Relaxed structures: ZnAl2SeTe3

The amount of Ga in ZnAl2SeTe3 was varied, by putting it in place of one Al atom (site 2 of 2) in cells of 35 and 14 atoms. In each cell the atoms and the lattice relaxed.

ZnAl2SeTe3 (P1), relaxed in HSE06:
7
Lattice="5.9446 -0.0014 0.0047 -0.1085 5.9584 -0.0036 -2.8279 -3.0246 5.8115" pbc="T T T"
Zn 5.939 0.004 0.006
Al 2.804 2.867 0.018
Se 1.458 1.452 1.452
Te 4.288 4.411 1.55
Al 0.016 2.836 2.815
Te 1.593 -1.487 4.249
Te -1.542 1.294 4.251

ZnAl2SeTe3 (P1), relaxed in r2SCAN+D4:
7
Lattice="5.9031 0.0071 -0.0044 -0.0992 5.908 0.0031 -2.8214 -2.9968 5.7943" pbc="T T T"
Zn 5.901 0.015 -0.002
Al 2.784 2.842 0.02
Se 1.458 1.418 1.455
Te 4.257 4.405 1.54
Al 0.019 2.811 2.808
Te 1.588 -1.459 4.228
Te -1.559 1.287 4.237

Ga substituting for Al (site 2 of 2) in ZnAl2SeTe3 (P1), 10% Ga, relaxed in HSE06:
35
Lattice="2.8998 8.8907 5.807 -8.8799 2.9346 5.8016 -2.7195 -8.9835 5.8141" pbc="T T T"
Al 0.021 2.826 2.81
Te -1.449 -4.667 4.242
Te -4.353 -1.484 4.244
Te 1.482 4.468 4.245
Te -1.542 1.29 4.25
Zn -2.723 -8.969 5.825
Zn -2.83 -3.018 5.811
Al -5.969 -0.155 5.826
Al -0.024 -0.159 5.83
Zn -2.946 2.937 5.803
Al -0.134 5.8 5.823
Se -7.316 -1.571 7.258
Se -1.37 -1.574 7.263
Se -7.414 4.37 7.265
Se -1.484 4.388 7.256
Te -4.372 -4.576 7.359
Te -4.485 1.389 7.356
Te 1.347 7.344 7.355
Al -8.76 -0.188 8.62
Al -2.812 -0.188 8.624
Al -2.924 5.772 8.62
Te -7.16 -4.505 10.037
Te -4.371 -1.731 10.059
Te -7.288 1.442 10.053
Te -1.342 1.446 10.055
Te -4.48 4.227 10.056
Te -4.585 10.191 10.055
Ga -8.782 -3.17 11.619
Zn -5.769 -0.092 11.624
Al -2.96 2.776 11.633
Zn -5.879 5.872 11.615
Se -4.303 1.359 13.068
Te -7.32 -1.623 13.18
Te -7.419 4.319 13.163
Al -5.743 2.744 14.431

Ga substituting for Al (site 2 of 2) in ZnAl2SeTe3 (P1), 10% Ga, relaxed in PBEsol:
35
Lattice="2.8635 8.7664 5.7607 -8.767 2.8854 5.7669 -2.7041 -8.844 5.7557" pbc="T T T"
Al 0.025 2.779 2.788
Te -1.499 -4.614 4.182
Te -4.258 -1.429 4.185
Te -1.585 1.254 4.192
Zn -2.702 -8.825 5.768
Zn -2.802 -2.964 5.761
Al -5.904 -0.16 5.784
Al -0.038 -0.155 5.778
Zn -2.907 2.904 5.759
Al -0.139 5.713 5.778
Se -7.199 -1.61 7.234
Se -1.333 -1.605 7.229
Se -7.284 4.244 7.241
Se -1.438 4.267 7.229
Te -4.355 -4.453 7.312
Te -4.458 1.425 7.313
Te 1.304 7.296 7.312
Al -8.656 -0.192 8.558
Al -2.785 -0.183 8.552
Al -2.89 5.687 8.554
Te -7.041 -4.398 9.928
Te -7.159 1.457 9.949
Te -1.291 1.467 9.943
Te -4.391 -1.716 9.95
Te -4.49 4.15 9.954
Te -7.26 7.325 9.951
Te -4.585 10.021 9.959
Ga -8.691 -3.125 11.523
Zn -5.709 -0.078 11.531
Al -2.941 2.737 11.537
Zn -5.807 5.796 11.529
Se -4.232 1.286 12.989
Te -7.273 -1.542 13.084
Te -7.358 4.312 13.078
Al -5.682 2.707 14.315

Ga substituting for Al (site 2 of 2) in ZnAl2SeTe3 (P1), 10% Ga, relaxed in r2SCAN:
35
Lattice="2.898 8.873 5.8193 -8.8683 2.9219 5.8213 -2.7288 -8.9589 5.8214" pbc="T T T"
Zn 0 0.016 0.012
Al 0.025 2.818 2.814
Te -1.465 -4.648 4.253
Te -4.345 -1.485 4.258
Te -1.553 1.296 4.262
Zn -2.832 -3.01 5.821
Al -5.968 -0.161 5.843
Al -0.032 -0.158 5.842
Zn -2.943 2.931 5.817
Al -0.136 5.785 5.839
Se -7.313 -1.582 7.274
Se -1.377 -1.579 7.275
Se -7.403 4.344 7.284
Se -1.485 4.367 7.27
Te -4.373 -4.551 7.365
Te -4.48 1.399 7.365
Te 1.35 7.343 7.363
Al -8.751 -0.195 8.642
Al -2.813 -0.188 8.64
Al -2.921 5.755 8.638
Te -7.157 -4.493 10.063
Te -4.386 -1.717 10.083
Te -7.278 1.435 10.082
Te -1.341 1.444 10.079
Te -4.489 4.224 10.083
Te -7.382 7.381 10.078
Te -4.588 10.173 10.085
Ga -8.784 -3.166 11.646
Zn -5.771 -0.091 11.649
Zn -5.873 5.858 11.643
Al -2.966 2.769 11.66
Se -4.309 1.347 13.094
Te -7.321 -1.606 13.2
Te -7.413 4.322 13.186
Al -5.743 2.738 14.462

Ga substituting for Al (site 2 of 2) in ZnAl2SeTe3 (P1), 10% Ga, relaxed in r2SCAN+D4:
35
Lattice="2.8826 8.8248 5.7935 -8.8201 2.9032 5.7992 -2.7212 -8.9038 5.7894" pbc="T T T"
Zn 0.002 0.018 0.013
Al 0.026 2.8 2.802
Te -1.474 -4.625 4.223
Te -4.316 -1.466 4.23
Te -1.558 1.283 4.235
Zn -2.819 -2.988 5.794
Al -5.939 -0.161 5.818
Al -0.037 -0.156 5.813
Zn -2.926 2.918 5.792
Al -0.138 5.752 5.814
Se -1.363 -1.58 7.249
Se -1.468 4.33 7.248
Te -4.363 -4.512 7.333
Se -7.265 -1.586 7.252
Te -4.467 1.402 7.336
Se -7.352 4.306 7.264
Te 1.333 7.313 7.334
Al -8.706 -0.195 8.605
Al -2.801 -0.185 8.6
Al -2.906 5.723 8.601
Te -7.117 -4.455 10.007
Te -4.38 -1.709 10.027
Te -7.234 1.439 10.028
Te -1.331 1.451 10.023
Te -4.48 4.196 10.03
Te -7.334 7.349 10.028
Te -4.576 10.109 10.036
Ga -8.744 -3.147 11.592
Zn -5.743 -0.084 11.596
Al -2.957 2.755 11.606
Zn -5.842 5.829 11.593
Se -4.28 1.33 13.043
Te -7.297 -1.584 13.141
Te -7.384 4.309 13.132
Al -5.717 2.725 14.396

Ga substituting for Al (site 2 of 2) in ZnAl2SeTe3 (P1), 25% Ga, relaxed in HSE06:
14
Lattice="2.9358 -2.9338 -5.8011 -3.1159 3.0268 -5.8097 5.839 5.9621 0.0005" pbc="T T T"
Zn -0.185 0.102 -11.592
Se 1.285 1.53 -10.146
Te 4.098 4.518 -10.046
Al -0.158 2.927 -8.803
Te 1.409 -1.402 -7.362
Te 4.208 1.382 -7.373
Te 1.322 4.572 -7.388
Te 4.118 7.357 -7.36
Ga 5.752 -0.056 -5.798
Zn 2.822 3.032 -5.811
Al 5.634 5.898 -5.786
Se 4.283 4.482 -4.358
Te 1.284 1.479 -4.259
Al 2.84 5.863 -2.993

Ga substituting for Al (site 2 of 2) in ZnAl2SeTe3 (P1), 25% Ga, relaxed in PBEsol:
14
Lattice="2.9014 -2.8922 -5.7516 -3.061 2.9698 -5.7437 5.7709 5.8818 -0.0014" pbc="T T T"
Zn -0.162 0.092 -11.471
Ga 2.62 2.91 -11.493
Se 1.323 1.437 -10.018
Te 4.037 4.494 -9.932
Al -0.131 2.869 -8.712
Te 1.445 -1.356 -7.32
Te 4.11 1.337 -7.325
Te 1.368 4.533 -7.335
Te 4.03 7.227 -7.309
Zn 2.803 2.992 -5.754
Al 5.573 5.806 -5.729
Se 4.272 4.356 -4.286
Te 1.254 1.507 -4.202
Al 2.816 5.77 -2.959

Ga substituting for Al (site 2 of 2) in ZnAl2SeTe3 (P1), 25% Ga, relaxed in r2SCAN:
14
Lattice="2.9328 -2.926 -5.8143 -3.1019 3.0118 -5.8139 5.8337 5.9505 -0.0013" pbc="T T T"
Zn -0.172 0.095 -11.608
Ga 2.643 2.955 -11.624
Se 1.295 1.509 -10.163
Te 4.105 4.514 -10.07
Al -0.143 2.912 -8.816
Te 1.417 -1.404 -7.372
Te 4.197 1.382 -7.383
Te 1.337 4.557 -7.392
Te 4.114 7.343 -7.368
Zn 2.827 3.024 -5.821
Al 5.632 5.88 -5.794
Se 4.282 4.458 -4.367
Te 1.289 1.487 -4.274
Al 2.845 5.842 -2.998

Ga substituting for Al (site 2 of 2) in ZnAl2SeTe3 (P1), 25% Ga, relaxed in r2SCAN+D4:
14
Lattice="2.9182 -2.9102 -5.7877 -3.0792 2.9892 -5.7804 5.8036 5.9181 -0.0016" pbc="T T T"
Ga 2.634 2.931 -11.564
Zn -0.163 0.091 -11.547
Se 1.306 1.482 -10.1
Te 4.082 4.494 -10.015
Al -0.134 2.888 -8.769
Te 4.166 1.366 -7.354
Te 1.344 4.537 -7.36
Te 1.421 -1.389 -7.344
Te 4.086 7.292 -7.336
Zn 2.818 3.007 -5.789
Al 5.605 5.843 -5.764
Se 4.275 4.418 -4.334
Te 1.278 1.487 -4.248
Al 2.834 5.805 -2.98
